BaSiF (R-3m)

BaSiF was derived from BaCF (C2/m) by replacing C by Si.

How was it computed?
r2SCAN: meta-GGA DFT (our DFT code), gave the structure
HSE06: hybrid DFT (our DFT code), at the r2SCAN geometry
PBEsol: plane-wave DFT (VASP), relaxed for itself
SevenNet-l3i5: machine-learned potential, relaxed for itself

Computing times, on virtual CPUs of a shared AMD EPYC server
Method | k-points | One run
r2SCAN (our DFT code) | 10×10×5 | 88 s on 1 CPU
r2SCAN (GPAW) | 10×10×5 | not given
PBEsol (VASP) | 10×10×5 | not given
r2SCAN+rVV10 (VASP) | 10×10×5 | not given
HSE06 (our DFT code) | 10×10×5 | 1.7 min on 6 CPUs
M06-SX (VASP) | 6×6×3 | not given
SevenNet-l3i5 | n/a | under 1 s on 1 CPU
One run is the wall time to compute the 6-atom cell from scratch, at fixed geometry with those k-points, plus any analysis of its bands, orbitals and charges, which differs between methods.

An atom moved by 0.8 Å as the cell relaxed, so its bonds may not be those that it was built with. The cell's proportions changed by 38% as it relaxed. The density of states is a broadened average over interpolated bands, and can be 20% or more from the value at the Fermi level itself.

What does the calculation predict?
Band gap (eV): r2SCAN gives 0.13, HSE06 gives 0.38, PBEsol gives 0.00
Formation energy (eV/atom): r2SCAN gives −2.242, PBEsol gives −2.109, SevenNet-l3i5 gives −2.063
Volume per atom (Å³): r2SCAN gives 23.03, PBEsol gives 22.23, SevenNet-l3i5 gives 23.60
Bulk modulus (GPa): SevenNet-l3i5 gives 41
Density of states at E_F (states/eV per atom): PBEsol gives 0.18

What is known of its stability?
At 0 K, SevenNet-l3i5 finds no imaginary vibration in a supercell of 24 atoms.

Where are the atoms?
The crystal is trigonal (R-3m). Its primitive cell in JSON:
{"lattice_angstrom": [[-2.0868, -3.5912, -0.4094], [2.0868, -3.5912, -0.4094], [0.0, 1.3566, 9.3747]], "species": ["Si", "Si", "F", "F", "Ba", "Ba"], "fractional": [[0.3482, 0.3482, 0.0446], [0.6518, 0.6518, 0.9554], [0.197, 0.197, 0.591], [0.803, 0.803, 0.409], [0.0985, 0.0985, 0.2956], [0.9015, 0.9015, 0.7044]]}